Tetragonal CaPtLi2 from first principles

This crystal was derived from CaPtAu2 (P4/mmm) by replacing Au by Li.

The geometry is from r2SCAN (our DFT code, 500 eV cutoff) under symmetry constraints. Values from the hybrid HSE06 (our DFT code) follow a separate relaxation.

Computing times, on virtual CPUs of a shared AMD EPYC server
Method | k-points | One run
r2SCAN (our DFT code) | 9×9×9 | 25 s on 1 CPU
r2SCAN+SOC (our DFT code) | 9×9×9 | 40 s on 1 CPU
HSE06 (our DFT code) | 7×7×7 | 49 s on 2 CPUs
One run is the wall time to compute the 4-atom cell from scratch, at fixed geometry with those k-points, plus any analysis of its bands, orbitals and charges, which differs between methods.

A machine-learned potential finds that this structure, once disturbed, distorts and gains at least 84 meV per atom. The plasma energy is the unscreened one, from the bands' slopes on the Fermi surface, which was sampled on a fine grid of its own, and not on the k-mesh. It is not the plasmon's energy, which is shifted by transitions between bands. Among metals that have been measured, Drude fits to optical data mostly come within 10% of such values for simple and noble metals. They are up to about 40% lower for transition metals and their compounds, and lower still for strongly correlated ones. The mean over directions is a root mean square. Spin-orbit coupling can matter with Pt: in tests on metals with 5d elements, it lowered the plasma energy by 5% typically and 17% at most. The product ρλ of resistivity and mean free path follows from the Fermi surface alone, which was sampled on a fine grid of its own, and not on the k-mesh. It assumes one mean free path λ for all electrons, and gives neither ρ nor λ by itself. The smaller it is, the less resistivity a thin film's or wire's surfaces add. As a guide to real films it is rough: among metals that have been measured, fits to resistivity against thickness match it for some, and are larger for most, at times tenfold. The mean over directions is a harmonic one, and can be far from the value in any one direction: here the values in the basal plane and along c differ by a factor of up to 2.0. Spin-orbit coupling can matter with Pt: in tests on W and Pt, it raised ρλ by 10 to 25%. HSE06 tends to make a metal's bands too wide and its moments too large, so a GGA is often nearer to measurement.

The crystal is tetragonal (P4/mmm). Its primitive cell in extended XYZ format, in Å:
4
Lattice="4.066 0 0 0 4.066 0 0 0 4.6979" pbc="T T T"
Ca 0 0 0
Pt 2.033 2.033 0
Li 0 2.033 2.349
Li 2.033 0 2.349

Property | r2SCAN | HSE06
Formation energy (eV/atom) | −0.400 | −0.400
Volume per atom (Å³) | 19.42 | 19.63
Drude plasma energy (mean over directions), in eV | 4.28 | n/a
Resistivity times mean free path, ρλ (mean over directions), in 10⁻¹⁶ Ω m² | 19.6 | n/a

It has no band gap in r2SCAN. It has none in HSE06 either. Local-orbital BLYP in the program SIESTA disagrees on the formation energy, giving −0.586 eV/atom.

At 0 K, r2SCAN finds it unstable, with imaginary vibration at the zone centre (down to 62i cm⁻¹).